Relaxed structures: CrAu2

Hydrostatic pressure was applied to CrAu2. The atoms and the lattice relaxed at each pressure.

CrAu2 (Pnma), spin-polarized, relaxed in PBEsol:
{"group": "Pnma", "cell": {"a": 4.92, "b": 4.652, "c": 8.432}, "sites": [["Au", "4c", 0.1592, 0.25, 0.6666], ["Au", "4c", 0.166, 0.25, 0.0057], ["Cr", "4c", 0.1631, 0.25, 0.3331]]}

CrAu2 (Pnma), spin-polarized, relaxed in HSE06:
{"group": "Pnma", "cell": {"a": 5.043, "b": 4.744, "c": 8.617}, "sites": [["Au", "4c", 0.1644, 0.25, 0.0038], ["Au", "4c", 0.1654, 0.25, 0.6678], ["Cr", "4c", 0.1591, 0.25, 0.3373]]}

CrAu2 (Pnma), at 3 GPa, spin-polarized, relaxed in PBEsol:
{"group": "Pnma", "cell": {"a": 4.887, "b": 4.622, "c": 8.382}, "sites": [["Au", "4c", 0.159, 0.25, 0.6665], ["Au", "4c", 0.1659, 0.25, 0.0056], ["Cr", "4c", 0.1634, 0.25, 0.3327]]}

CrAu2 (Pnma), at 3 GPa, spin-polarized, relaxed in HSE06:
{"group": "Pnma", "cell": {"a": 5.004, "b": 4.709, "c": 8.541}, "sites": [["Au", "4c", 0.1642, 0.25, 0.1676], ["Au", "4c", 0.1644, 0.25, 0.504], ["Cr", "4c", 0.1599, 0.25, 0.8367]]}

CrAu2 (Pnma), at 6 GPa, spin-polarized, relaxed in PBEsol:
{"group": "Pnma", "cell": {"a": 4.859, "b": 4.595, "c": 8.335}, "sites": [["Au", "4c", 0.1578, 0.25, 0.6664], ["Au", "4c", 0.1659, 0.25, 0.0055], ["Cr", "4c", 0.1639, 0.25, 0.3322]]}

CrAu2 (Pnma), at 6 GPa, spin-polarized, relaxed in HSE06:
{"group": "Pnma", "cell": {"a": 4.968, "b": 4.677, "c": 8.479}, "sites": [["Au", "4c", 0.1637, 0.25, 0.6674], ["Au", "4c", 0.1643, 0.25, 0.004], ["Cr", "4c", 0.1604, 0.25, 0.3362]]}

CrAu2 (Pnma), at 12 GPa, spin-polarized, relaxed in PBEsol:
{"group": "Pnma", "cell": {"a": 4.805, "b": 4.548, "c": 8.255}, "sites": [["Au", "4c", 0.1577, 0.25, 0.1662], ["Au", "4c", 0.1658, 0.25, 0.5053], ["Cr", "4c", 0.1644, 0.25, 0.8316]]}

CrAu2 (Pnma), at 12 GPa, spin-polarized, relaxed in HSE06:
{"group": "Pnma", "cell": {"a": 4.91, "b": 4.621, "c": 8.38}, "sites": [["Au", "4c", 0.162, 0.25, 0.6671], ["Au", "4c", 0.1647, 0.25, 0.0041], ["Cr", "4c", 0.1619, 0.25, 0.3353]]}
